FeNb2TeS5 (Cm)

FeNb2TeS5 was built from FeNb2S6 (C2/m) by replacing 16.7% of the S by Te in an ordered pattern.

Method
We optimised the atoms and lattice with plane-wave rVV10 in our DFT code, keeping the symmetry. We then ran the hybrid HSE06 (our DFT code) on the result.

Computing times, on virtual CPUs of a shared AMD EPYC server
Method | k-points | One run
rVV10 (our DFT code) | 10×10×10 | 2.3 min on 6 CPUs
HSE06 (our DFT code) | 5×5×5 | 2.1 min on 6 CPUs
HSE06 (VASP) | 5×5×5 | not given
PBEsol+DMFT (w2dynamics) | 10×10×10 | not given
One run is the wall time to compute the 9-atom cell from scratch, at fixed geometry with those k-points, plus any analysis of its bands, orbitals and charges, which differs between methods. DMFT's k-points and times are for primitive cells, which can have fewer atoms, and one run covers its bands and all the iterations of its loop.

A machine-learned potential finds that this structure, once disturbed, distorts and gains at least 12 meV per atom. The formation energy's elemental references include the S8 molecule. The density of states is a broadened average over interpolated bands, and can be 20% or more from the value at the Fermi level itself. Bulk FeNb2TeS5 was computed with parallel spins. At its relaxed geometry under rVV10, the lower of two antiparallel starts ends within 15 meV per magnetic atom, so the true order is left open. The geometry comes from the rVV10 functional, which tends to make lattice constants too large, by up to about 3%.

Structure
Monoclinic, Cm (No. 8), with a = 12.666 Å, b = 3.332 Å, c = 10.008 Å, β = 116.6°
Te 2a (0.0141, 0, 0.7558)
S 2a (0.0047, 0, 0.2371), 2a (0.8046, 0, 0.8875), 2a (0.2023, 0, 0.1195), 2a (0.6625, 0, 0.5472), 2a (0.3227, 0, 0.4490)
Fe 2a (0.0040, 0, 0.0105)
Nb 2a (0.6683, 0, 0.2855), 2a (0.3168, 0, 0.7079)

Properties
Property | Method and value
Formation energy (eV/atom) | rVV10 gives −0.796
Spin moment per atom (μB) | rVV10 gives 0.23, HSE06 gives 0.18
Volume per atom (Å³) | rVV10 gives 20.99
Density of states within 0.4 eV of E_F (states/eV per atom) | rVV10 gives 0.43

It has no band gap in rVV10, and the states at the Fermi level are mainly Fe d and Nb d. Dynamical mean-field theory (PBEsol+DMFT in w2dynamics; U = 6.6 eV and J = 0.82 eV on Fe d; U = 3 eV and J = 0.48 eV on Nb d; a static U of 3 eV on S p and 2 eV on Te p) describes the paramagnet at 600 K. Such results depend on U and J, and some true Mott insulators stay metals. The paramagnet is a bad metal, in which d electrons of Fe scatter too strongly to form quasiparticles, so it has no mass enhancement. It has unscreened d moments of up to 2.2 μB.